Crystal record: Ca2In4S5O3 (Cm)

This crystal was modelled from CaIn2O4 (Fd-3m) by replacing 62.5% of the O by S in an ordered pattern.

The geometry is from r2SCAN (500 eV cutoff) under symmetry constraints. Single-point runs followed with the hybrid HSE06 and the hybrid DSH+SOC. Values from PBEsol follow a separate relaxation.

Computing times, on virtual CPUs of a shared AMD EPYC server
Method | k-points | One run
r2SCAN | 5×5×5 | 2.7 min on 1 CPU
PBEsol | 5×5×5 | 1.8 min on 1 CPU
r2SCAN+D3(BJ)-ATM | 5×5×5 | 79 s on 1 CPU
HSE06 | 3×3×3 | 2 min on 2 CPUs
DSH+SOC | 3×3×3 | 10 min on 6 CPUs
One run is the wall time to compute the 14-atom cell from scratch, at fixed geometry with those k-points, plus any analysis of its bands, orbitals and charges, which differs between methods. One run of DSH+SOC leaves out the run for its permittivity. Semilocal runs correct the energies, forces and stresses of HSE06 for a coarse k-mesh, and a single run's time leaves them out.

An atom moved by 1.0 Å as the cell relaxed, so its bonds may not be those that it was built with. The formation energy's elemental references include the S8 molecule. DSH is the doubly screened hybrid on PBE, with full exact exchange at short range, a share 1/ε∞ at long range, and a range that follows from the valence electrons' density. By the cell's electronic permittivity in r2SCAN, 1/ε∞ is 18.9%. The HSE06 k-mesh is coarse, which can put its gap about 0.05 eV off.

The crystal is monoclinic (Cm). Its primitive cell in extended XYZ format, in Å:
14
Lattice="-3.6794 -3.3272 5.3695 -3.9729 3.7435 5.4563 -7.3001 0.2935 0.249" pbc="T T T"
O -13.625 0.62 10.073
O -5.152 0.144 3.745
O -7.627 2.482 7.148
S -7.251 -1.271 6.876
S -11.471 2.134 6.96
S -9.59 0.253 9.62
S -9.123 0.601 4.229
S -10.856 -1.355 6.718
Ca -12.081 0.104 8.616
Ca -6.701 0.927 5.394
In -1.879 0.099 1.398
In -3.73 -1.596 3.908
In -5.426 0.1 1.509
In -3.893 1.903 4.099

Property | Method and value
Band gap (eV) | r2SCAN gives 1.58, HSE06 gives 2.11, PBEsol gives 1.11, DSH+SOC gives 2.66
Formation energy (eV/atom) | r2SCAN gives −1.536, PBEsol gives −1.347
Volume per atom (Å³) | r2SCAN gives 19.44, PBEsol gives 19.12
Mean static permittivity | r2SCAN gives 14.0
Bulk modulus (GPa) | PBEsol gives 76
Harmonic-mean electron mass (m_e) | r2SCAN gives 0.287, HSE06 gives 0.277, PBEsol gives 0.252

In r2SCAN the gap is direct; the valence edge is mainly S p.

At 0 K, r2SCAN finds no imaginary vibration at the zone centre.